Relaxed structures: MoVSe4

In MoVSe4, every Se atom was replaced by S or Te. Each began in the structure of MoVSe4, and the atoms and the lattice relaxed within its symmetry.

MoVSe4 (P-6m2), spin-polarized, relaxed in optB88-vdW (SIESTA):
{"group": "P-6m2", "cell": {"a": 3.366, "c": 12.965}, "sites": [["Mo", "1d", "1/3", "2/3", 0.5], ["Se", "2g", 0, 0, 0.3701], ["Se", "2h", "1/3", "2/3", 0.1243], ["V", "1a", 0, 0, 0]]}

MoVS4 (P-6m2), spin-polarized, relaxed in optB88-vdW (SIESTA):
{"group": "P-6m2", "cell": {"a": 3.202, "c": 12.186}, "sites": [["Mo", "1d", "1/3", "2/3", 0.5], ["S", "2g", 0, 0, 0.3706], ["S", "2h", "1/3", "2/3", 0.1225], ["V", "1a", 0, 0, 0]]}

MoVTe4 (P-6m2), spin-polarized, relaxed in optB88-vdW (SIESTA):
{"group": "P-6m2", "cell": {"a": 3.629, "c": 14.119}, "sites": [["Mo", "1d", "1/3", "2/3", 0.5], ["Te", "2g", 0, 0, 0.3716], ["Te", "2h", "1/3", "2/3", 0.125], ["V", "1a", 0, 0, 0]]}

MoVS4 (P-6m2), held on the lattice of MoVSe4, spin-polarized, relaxed in rev-vdW-DF2 (VASP):
{"group": "P-6m2", "cell": {"a": 3.313, "c": 12.812}, "sites": [["Mo", "1d", "1/3", "2/3", 0.5], ["S", "2g", 0, 0, 0.3809], ["S", "2h", "1/3", "2/3", 0.1136], ["V", "1a", 0, 0, 0]]}

MoVS4 (P-6m2), held on the lattice of MoVSe4, spin-polarized, relaxed in optB88-vdW (SIESTA):
{"group": "P-6m2", "cell": {"a": 3.366, "c": 12.966}, "sites": [["Mo", "1d", "1/3", "2/3", 0.5], ["S", "2g", 0, 0, 0.3818], ["S", "2h", "1/3", "2/3", 0.113], ["V", "1a", 0, 0, 0]]}
